Relaxed structures: VMoN2

In VMoN2, every V atom was replaced by Ti, Cr or Nb. Each began in the structure of VMoN2, and the atoms and the lattice relaxed within its symmetry.

NbMoN2 (P-3m1), relaxed in PBE (VASP):
{"group": "P-3m1", "cell": {"a": 5.792, "c": 5.767}, "sites": [["Mo", "1a", 0, 0, 0], ["Mo", "3f", 0, 0.5, 0.5], ["N", "2d", "1/3", "2/3", 0.746], ["N", "6i", 0.167, 0.3339, 0.2519], ["Nb", "1b", 0, 0, 0.5], ["Nb", "3e", 0, 0.5, 0]]}

NbMoN2 (P-3m1), held on the lattice of VMoN2, relaxed in PBE (VASP):
{"group": "P-3m1", "cell": {"a": 5.623, "c": 5.505}, "sites": [["Mo", "1a", 0, 0, 0], ["Mo", "3f", 0, 0.5, 0.5], ["N", "2d", "1/3", "2/3", 0.7459], ["N", "6i", 0.1669, 0.3339, 0.2518], ["Nb", "1b", 0, 0, 0.5], ["Nb", "3e", 0, 0.5, 0]]}
